BaMoGeO5 (C2/c)

The starting structure is a calculated one from the Alexandria database (agm005063590).

Method
Our DFT code relaxed the cell in r2SCAN, with our DFT code's soft PAW datasets, plane waves to 500 eV, Gaussian smearing of 0.02 eV. A copy was also relaxed with the machine-learned potential MACE-MPA-0.

Computing times, on virtual CPUs of a shared AMD EPYC server
Method | k-points | One run
r2SCAN (our DFT code) | 5×5×4 | 1.9 min on 2 CPUs
r2SCAN (VASP) | 5×5×4 | not given
r2SCAN+D3(BJ)-ATM (our DFT code) | 5×5×4 | 93 s on 1 CPU
HSE06 (VASP) | 3×3×2 | not given
MACE-MPA-0 | n/a | under 1 s on 1 CPU
PBEsol+DMFT (w2dynamics) | 6×6×6 | not given
One run is the wall time to compute the 16-atom cell from scratch, at fixed geometry with those k-points, plus any analysis of its bands, orbitals and charges, which differs between methods. DMFT's k-points and times are for primitive cells, which can have fewer atoms, and one run covers its bands and all the iterations of its loop.

r2SCAN often misses the gap of magnetic compounds like this one. Bulk BaMoGeO5 was computed with parallel spins. At its relaxed geometry under PBEsol, one antiparallel start ends about 70 meV per magnetic atom higher, and no other order was tried. That test may not hold for r2SCAN, which finds much larger moments.

Properties
Formation energy (eV/atom): r2SCAN gives −2.314
Bulk modulus (GPa): MACE-MPA-0 gives 110

TASK in the program GPAW has no result, as it didn't converge within the allowed steps. The hybrid HISS in our DFT code has no result, as its spin state isn't that of the method which corrects for its k-mesh.

Stability
At 0 K, PBEsol in our DFT code finds almost no stiffness against one strain.

Structure
The crystal is monoclinic (C2/c). Its primitive cell in POSCAR format:
BaMoGeO5
1.0
3.5226 -4.7416 0.0218
3.5226 4.7416 0.0218
-3.0637 0 6.8028
O Ge Mo Ba
10 2 2 2
Direct
0.9533 0.0467 0.75
0.0467 0.9533 0.25
0.8866 0.2987 0.1053
0.1134 0.7013 0.8947
0.7013 0.1134 0.3947
0.2987 0.8866 0.6053
0.7713 0.6174 0.4079
0.2287 0.3826 0.5921
0.3826 0.2287 0.0921
0.6174 0.7713 0.9079
0.3085 0.6915 0.75
0.6915 0.3085 0.25
0 0 0.5
0 0 0
0.6665 0.3335 0.75
0.3335 0.6665 0.25